Relaxed structures: Sr2MnS2F2

In Sr2MnS2F2, one Mn atom in 4 was replaced by Cr, Fe or In. All runs used one cell of 28 atoms, in which the atoms and the lattice relaxed.

Sr2MnS2F2 (P-4m2), spin-polarized, relaxed in r2SCAN:
{"group": "P-4m2", "cell": {"a": 3.923, "c": 8.891}, "sites": [["F", "1c", 0.5, 0.5, 0.5], ["F", "1d", 0, 0, 0.5], ["Mn", "1a", 0, 0, 0], ["S", "2g", 0, 0.5, 0.8375], ["Sr", "2g", 0, 0.5, 0.3348]]}

Sr2MnS2F2 (P-4m2), spin-polarized, relaxed in r2SCAN+rVV10:
{"group": "P-4m2", "cell": {"a": 3.905, "c": 8.832}, "sites": [["F", "1c", 0.5, 0.5, 0.5], ["F", "1d", 0, 0, 0.5], ["Mn", "1a", 0, 0, 0], ["S", "2g", 0, 0.5, 0.837], ["Sr", "2g", 0, 0.5, 0.3343]]}

Cr substituting for Mn in Sr2MnS2F2 (P-4m2), 1 in 4, spin-polarized, relaxed in r2SCAN:
{"group": "I-4m2", "cell": {"a": 7.884, "c": 17.56}, "sites": [["Cr", "2a", 0, 0, 0], ["F", "2c", 0, 0.5, 0.25], ["F", "2d", 0, 0.5, 0.75], ["F", "4e", 0, 0, 0.2495], ["F", "8h", 0.2493, 0.2506, 0.25], ["Mn", "2b", 0, 0, 0.5], ["Mn", "4f", 0, 0.5, 0.5019], ["S", "8i", 0, 0.2486, 0.5822], ["S", "8i", 0, 0.2511, 0.0777], ["Sr", "8i", 0, 0.25, 0.3334], ["Sr", "8i", 0, 0.25, 0.8329]]}

Cr substituting for Mn in Sr2MnS2F2 (P-4m2), 1 in 4, spin-polarized, relaxed in PBEsol:
{"group": "I-4m2", "cell": {"a": 7.807, "c": 17.057}, "sites": [["Cr", "2a", 0, 0, 0], ["F", "2c", 0, 0.5, 0.25], ["F", "2d", 0, 0.5, 0.75], ["F", "4e", 0, 0, 0.2496], ["F", "8h", 0.2491, 0.2509, 0.25], ["Mn", "2b", 0, 0, 0.5], ["Mn", "4f", 0, 0.5, 0.5023], ["S", "8i", 0, 0.2485, 0.5786], ["S", "8i", 0, 0.2498, 0.0736], ["Sr", "8i", 0, 0.2498, 0.3357], ["Sr", "8i", 0, 0.2502, 0.8349]]}

Cr substituting for Mn in Sr2MnS2F2 (P-4m2), 1 in 4, spin-polarized, relaxed in r2SCAN+rVV10:
{"group": "I-4m2", "cell": {"a": 7.85, "c": 17.448}, "sites": [["Cr", "2a", 0, 0, 0], ["F", "2c", 0, 0.5, 0.25], ["F", "2d", 0, 0.5, 0.75], ["F", "4e", 0, 0, 0.2494], ["F", "8h", 0.2493, 0.2507, 0.25], ["Mn", "2b", 0, 0, 0.5], ["Mn", "4f", 0, 0.5, 0.5019], ["S", "8i", 0, 0.2486, 0.5824], ["S", "8i", 0, 0.2512, 0.078], ["Sr", "8i", 0, 0.2499, 0.8332], ["Sr", "8i", 0, 0.25, 0.3336]]}

Fe substituting for Mn in Sr2MnS2F2 (P-4m2), 1 in 4, spin-polarized, relaxed in r2SCAN:
{"group": "I-4m2", "cell": {"a": 7.86, "c": 17.567}, "sites": [["F", "2c", 0, 0.5, 0.25], ["F", "2d", 0, 0.5, 0.75], ["F", "4e", 0, 0, 0.25], ["F", "8h", 0.2494, 0.2506, 0.25], ["Fe", "2a", 0, 0, 0], ["Mn", "2b", 0, 0, 0.5], ["Mn", "4f", 0, 0.5, 0.5008], ["S", "8i", 0, 0.2474, 0.0776], ["S", "8i", 0, 0.2493, 0.5818], ["Sr", "8i", 0, 0.2489, 0.8334], ["Sr", "8i", 0, 0.2503, 0.3335]]}

Fe substituting for Mn in Sr2MnS2F2 (P-4m2), 1 in 4, spin-polarized, relaxed in PBEsol:
{"group": "I-4m2", "cell": {"a": 7.793, "c": 16.995}, "sites": [["F", "2c", 0, 0.5, 0.25], ["F", "2d", 0, 0.5, 0.75], ["F", "4e", 0, 0, 0.2498], ["F", "8h", 0.2494, 0.2506, 0.25], ["Fe", "2a", 0, 0, 0], ["Mn", "2b", 0, 0, 0.5], ["Mn", "4f", 0, 0.5, 0.5003], ["S", "8i", 0, 0.2475, 0.0731], ["S", "8i", 0, 0.2496, 0.5775], ["Sr", "8i", 0, 0.2489, 0.8359], ["Sr", "8i", 0, 0.2501, 0.3357]]}

Fe substituting for Mn in Sr2MnS2F2 (P-4m2), 1 in 4, spin-polarized, relaxed in r2SCAN+rVV10:
{"group": "I-4m2", "cell": {"a": 7.826, "c": 17.461}, "sites": [["F", "2c", 0, 0.5, 0.25], ["F", "2d", 0, 0.5, 0.75], ["F", "4e", 0, 0, 0.25], ["F", "8h", 0.2493, 0.2507, 0.25], ["Fe", "2a", 0, 0, 0], ["Mn", "2b", 0, 0, 0.5], ["Mn", "4f", 0, 0.5, 0.5008], ["S", "8i", 0, 0.2475, 0.0779], ["S", "8i", 0, 0.2492, 0.582], ["Sr", "8i", 0, 0.249, 0.8336], ["Sr", "8i", 0, 0.2503, 0.3336]]}

In substituting for Mn in Sr2MnS2F2 (P-4m2), 1 in 4, spin-polarized, relaxed in r2SCAN:
{"group": "I-4m2", "cell": {"a": 7.916, "c": 17.953}, "sites": [["F", "2c", 0, 0.5, 0.25], ["F", "2d", 0, 0.5, 0.75], ["F", "4e", 0, 0, 0.248], ["F", "8h", 0.2475, 0.2525, 0.75], ["In", "2a", 0, 0, 0], ["Mn", "2b", 0, 0, 0.5], ["Mn", "4f", 0, 0.5, 0.0029], ["S", "8i", 0, 0.2519, 0.5801], ["S", "8i", 0, 0.2645, 0.0893], ["Sr", "8i", 0, 0.248, 0.3302], ["Sr", "8i", 0, 0.2521, 0.8319]]}

In substituting for Mn in Sr2MnS2F2 (P-4m2), 1 in 4, spin-polarized, relaxed in PBEsol:
{"group": "I-4m2", "cell": {"a": 7.837, "c": 17.447}, "sites": [["F", "2c", 0, 0.5, 0.25], ["F", "2d", 0, 0.5, 0.75], ["F", "4e", 0, 0, 0.2482], ["F", "8h", 0.2479, 0.2521, 0.75], ["In", "2a", 0, 0, 0], ["Mn", "2b", 0, 0, 0.5], ["Mn", "4f", 0, 0.5, 0.0013], ["S", "8i", 0, 0.2512, 0.5767], ["S", "8i", 0, 0.2637, 0.0859], ["Sr", "8i", 0, 0.2477, 0.3328], ["Sr", "8i", 0, 0.2524, 0.8334]]}

In substituting for Mn in Sr2MnS2F2 (P-4m2), 1 in 4, spin-polarized, relaxed in r2SCAN+rVV10:
{"group": "I-4m2", "cell": {"a": 7.88, "c": 17.831}, "sites": [["F", "2c", 0, 0.5, 0.25], ["F", "2d", 0, 0.5, 0.75], ["F", "4e", 0, 0, 0.2479], ["F", "8h", 0.2475, 0.2525, 0.75], ["In", "2a", 0, 0, 0], ["Mn", "2b", 0, 0, 0.5], ["Mn", "4f", 0, 0.5, 0.003], ["S", "8i", 0, 0.2519, 0.5803], ["S", "8i", 0, 0.2643, 0.0895], ["Sr", "8i", 0, 0.2477, 0.3304], ["Sr", "8i", 0, 0.2521, 0.8323]]}
